Crystal record: MnFe4Pt3Co4 (Pmmm)

MnFe4Pt3Co4 was built from MnFe4Pt3Ni4 (Pmmm; itself made from Fe3Pt by substitution) by replacing Ni by Co.

Structure relaxed by r2SCAN in our DFT code. Relaxed separately: the hybrid HSE06 (our DFT code) and PBEsol (our DFT code).

Computing times, on virtual CPUs of a shared AMD EPYC server
Method | k-points | One run
r2SCAN (our DFT code) | 9×9×3 | 2 min on 2 CPUs
PBEsol (our DFT code) | 9×9×3 | 2.1 min on 1 CPU
rMS-RPBEl (VASP) | 9×9×3 | not given
r2SCAN (our DFT code, second run) | 9×9×3 | 68 s on 2 CPUs
HSE06 (our DFT code) | 9×9×3 | 84 s on 16 CPUs
PBEsol+DMFT (w2dynamics) | 10×10×4 | not given
One run is the wall time to compute the 12-atom cell from scratch, at fixed geometry with those k-points, plus any analysis of its bands, orbitals and charges, which differs between methods. DMFT's k-points and times are for primitive cells, which can have fewer atoms, and one run covers its bands and all the iterations of its loop.

r2SCAN tends to overstate a metal's moments. The formation energy's elemental references include antiferromagnetic fcc Mn. HSE06 tends to make a metal's bands too wide and its moments too large, so a GGA is often nearer to measurement. Bulk MnFe4Pt3Co4 was computed with parallel spins. At its relaxed geometry under PBEsol, the lower of two antiparallel starts ends within 15 meV per magnetic atom, so the true order is left open. That test may not hold for r2SCAN, which finds much larger moments.

Formation energy (eV/atom): r2SCAN gives −0.209, HSE06 gives −0.399, PBEsol gives −0.067
Spin moment per atom (μB): r2SCAN gives 2.03, HSE06 gives 2.12, PBEsol gives 1.78
Volume per atom (Å³): r2SCAN gives 12.86, HSE06 gives 13.46, PBEsol gives 12.21
Bulk modulus (GPa): r2SCAN gives 186, PBEsol gives 206

It has no band gap in r2SCAN, and the states at the Fermi level are mainly Co d and Fe d. It has none in HSE06 either. Dynamical mean-field theory (PBEsol+DMFT in w2dynamics; U = 7.3 eV and J = 0.88 eV on Co d; U = 6.6 eV and J = 0.82 eV on Fe d; U = 6 eV and J = 0.76 eV on Mn d) describes the paramagnet at 600 K. Such results depend on U and J. The paramagnet is a bad metal, in which d electrons of Mn and Fe scatter too strongly to form quasiparticles, so it has no mass enhancement. It has unscreened d moments of up to 3.7 μB.

At 0 K, PBEsol finds no imaginary vibration at the zone centre.

data_MnFe4Pt3Co4
_symmetry_space_group_name_H-M 'Pmmm'
_symmetry_Int_Tables_number 47
_cell_length_a 3.543
_cell_length_b 3.864
_cell_length_c 11.277
_cell_angle_alpha 90
_cell_angle_beta 90
_cell_angle_gamma 90
loop_
_atom_site_label
_atom_site_fract_x
_atom_site_fract_y
_atom_site_fract_z
Mn1 0.5 0.5 0
Fe1 0.5 0 0.1752
Fe2 0 0.5 0.5
Fe3 0.5 0 0.5
Co1 0 0.5 0.1763
Co2 0.5 0.5 0.3343
Pt1 0 0 0
Pt2 0 0 0.3374